Crystal record: Zn3CS (R32)

Zn3CS was built from Zn3CO (R32; itself made from Ca3N2 by substitution) by replacing O by S.

How was it computed?
VASP relaxed the cell in rev-vdW-DF2, with PBE PAW potentials (C, S, Zn), a 520 eV cutoff, Gaussian smearing of 0.02 eV. That geometry also served for the hybrid HSE06@PBE (GPAW).

Computing times, on virtual CPUs of a shared server
Method | k-points | One run
rev-vdW-DF2 (VASP) | 5×5×5 | not given
HSE06@PBE (GPAW) | 3×3×3 | 2.9 min on 4 CPUs
One run is the wall time to compute the 10-atom cell from scratch, at fixed geometry with those k-points, plus any analysis of its bands, orbitals and charges, which differs between methods.

The formation energy's elemental references include diamond-cubic C and the S8 molecule.

Where are the atoms?
data_Zn3CS
_symmetry_space_group_name_H-M 'R32'
_symmetry_Int_Tables_number 155
_cell_length_a 5.962
_cell_length_b 5.962
_cell_length_c 15.589
_cell_angle_alpha 90
_cell_angle_beta 90
_cell_angle_gamma 120
loop_
_atom_site_label
_atom_site_fract_x
_atom_site_fract_y
_atom_site_fract_z
C1 0 0 0.3948
S1 0 0 0.1291
Zn1 0 0.7407 0.5
Zn2 0 0.488 0

What does the calculation predict?
Method | Band gap (eV) | Formation energy (eV/atom) | Volume per atom (Å³)
rev-vdW-DF2 | 1.42 | 0.073 | 16.00
HSE06@PBE | 2.32 | n/a | n/a

In rev-vdW-DF2 the gap is nearly direct; the valence edge is mainly S p and C p; the conduction edge is mainly Zn p and Zn s.

What is known of its stability?
In rev-vdW-DF2 it is unstable against its elements.